Computed properties of Nb2Ir2SiGe (P-6m2)

This crystal was modelled from TiIrGe (P-6m2) by replacing 50% of the Ge by Si in an ordered pattern, then replacing Ti by Nb.

How was it computed?
r2SCAN: meta-GGA DFT (our DFT code), gave the structure
HSE06: hybrid DFT (our DFT code), at the r2SCAN geometry
PBEsol: plane-wave DFT (our DFT code), relaxed for itself
RPA@r2SCAN: random-phase approximation (VASP), at the r2SCAN geometry

Computing times, on virtual CPUs of a shared Intel Xeon server
Method | k-points | One run
r2SCAN (our DFT code) | 10×10×6 | 94 s on 1 CPU
r2SCAN (GPAW) | 10×10×6 | not given
PBEsol (our DFT code) | 10×10×6 | 53 s on 1 CPU
r2SCAN+SOC (our DFT code) | 10×10×6 | 2.9 min on 1 CPU
MS-PBEl (VASP) | 10×10×6 | not given
HSE06 (our DFT code) | 10×10×6 | 2 min on 6 CPUs
N12-SX (VASP) | 10×10×6 | not given
RPA@r2SCAN (VASP) | n/a | not given
PBEsol+DMFT (w2dynamics) | 12×12×8 | not given
One run is the wall time to compute the 6-atom cell from scratch, at fixed geometry with those k-points, plus any analysis of its bands, orbitals and charges, which differs between methods. N12-SX (VASP) takes its exact exchange from every second k-point along each axis. The RPA's time for a cell covers about twenty starts of its program, on the primitive cell and several k-meshes, which count as one run. DMFT's k-points and times are for primitive cells, which can have fewer atoms, and one run covers its bands and all the iterations of its loop.

The RPA's numerical error is about 5 meV per atom in a crystal with a clear gap and 15 in one without, or at times three times that, so it doesn't resolve smaller differences. HSE06 tends to make a metal's bands too wide and its moments too large, so a GGA is often nearer to measurement. The density of states is a broadened average over interpolated bands, and can be 20% or more from the value at the Fermi level itself.

Where are the atoms?
The crystal is hexagonal, P-6m2 (No. 187), with a = 4.271 Å, c = 5.741 Å. Its sites are Nb 2g (0, 0, 0.249); Si 1e (2/3, 1/3, 0); Ge 1f (2/3, 1/3, 1/2); Ir 1c (1/3, 2/3, 0), 1d (1/3, 2/3, 1/2).

What does the calculation predict?
Property | Method and value
Formation energy (eV/atom) | r2SCAN gives −0.683, PBEsol gives −0.692, RPA@r2SCAN gives −0.674
Volume per atom (Å³) | r2SCAN gives 15.11, PBEsol gives 14.90
Bulk modulus (GPa) | PBEsol gives 252
Density of states within 0.4 eV of E_F (states/eV per atom) | r2SCAN gives 0.31, HSE06 gives 0.21, PBEsol gives 0.35
Shear modulus (GPa) | PBEsol gives 108
Debye temperature from elasticity (K) | PBEsol gives 399

It has no band gap in r2SCAN, and the states at the Fermi level are mainly Nb d and Ir d. It has none in HSE06 or N12-SX either. Dynamical mean-field theory (PBEsol+DMFT in w2dynamics; U = 3 eV and J = 0.48 eV on Nb d) describes the paramagnet at 600 K. Such results depend on U and J. The paramagnet is a Fermi liquid. It has a mass enhancement of 1.1 and no large unscreened d moment.

What is known of its stability?
At 0 K, PBEsol finds no imaginary vibration at the zone centre.